Pd2AuCoSn4 (P-3m1)

This crystal was modelled from Pd2AuCuSn4 (P-3m1; itself made from PdAuSn2 by substitution) by replacing Cu by Co.

We optimised the atoms and lattice with plane-wave r2SCAN in our DFT code, keeping the symmetry. For comparison we relaxed it with PBEsol (our DFT code), the machine-learned potential MACE-MPA-0 and mBEEF (VASP).

Computing times, on virtual CPUs of a shared AMD EPYC server
Method | k-points | One run
r2SCAN (our DFT code) | 10×10×3 | 42 s on 1 CPU
PBEsol (our DFT code) | 10×10×3 | 26 s on 1 CPU
LAK (VASP) | 10×10×3 | not given
mBEEF (VASP) | 10×10×3 | not given
MACE-MPA-0 | n/a | under 1 s on 1 CPU
PBEsol+DMFT (w2dynamics) | 10×10×4 | not given
One run is the wall time to compute the 8-atom cell from scratch, at fixed geometry with those k-points, plus any analysis of its bands, orbitals and charges, which differs between methods. DMFT's k-points and times are for primitive cells, which can have fewer atoms, and one run covers its bands and all the iterations of its loop.

r2SCAN: This metal's shear constants change too much with the k-mesh or smearing to give. The properties listed below are for a state with no moment on Co. mBEEF is a meta-GGA that was fitted to molecules, solids and adsorption together. The density of states is a broadened average over interpolated bands, and can be 20% or more from the value at the Fermi level itself.

The crystal is trigonal (P-3m1). Its primitive cell in POSCAR format:
Pd2AuCoSn4
1.0
2.0539 -3.5575 0
2.0539 3.5575 0
0 0 10.8577
Co Pd Sn Au
1 2 4 1
Direct
0 0 0
0 0 0.7604
0 0 0.2396
0.6667 0.3333 0.8954
0.3333 0.6667 0.1046
0.6667 0.3333 0.3587
0.3333 0.6667 0.6413
0 0 0.5

At 0 K, PBEsol finds no imaginary vibration at the zone centre.

Property | Method and value
Formation energy (eV/atom) | r2SCAN gives −0.236, PBEsol gives −0.338, MACE-MPA-0 gives −0.303, mBEEF gives −0.378
Volume per atom (Å³) | r2SCAN gives 19.83, PBEsol gives 19.48, MACE-MPA-0 gives 20.42, mBEEF gives 19.38
Bulk modulus (GPa) | r2SCAN gives 113, PBEsol gives 118, MACE-MPA-0 gives 90
Density of states at E_F (states/eV per atom) | r2SCAN gives 0.55, PBEsol gives 0.58, mBEEF gives 0.51
Highest phonon at Γ (cm⁻¹) | PBEsol gives 242, MACE-MPA-0 gives 192

It has no band gap in r2SCAN. Dynamical mean-field theory (PBEsol+DMFT in w2dynamics; U = 7.3 eV and J = 0.88 eV on Co d; U = 5.1 eV and J = 0.7 eV on Pd d) describes the paramagnet at 600 K. Such results depend on U and J. The paramagnet is a Fermi liquid. It has a mass enhancement of 1.2 and no large unscreened d moment.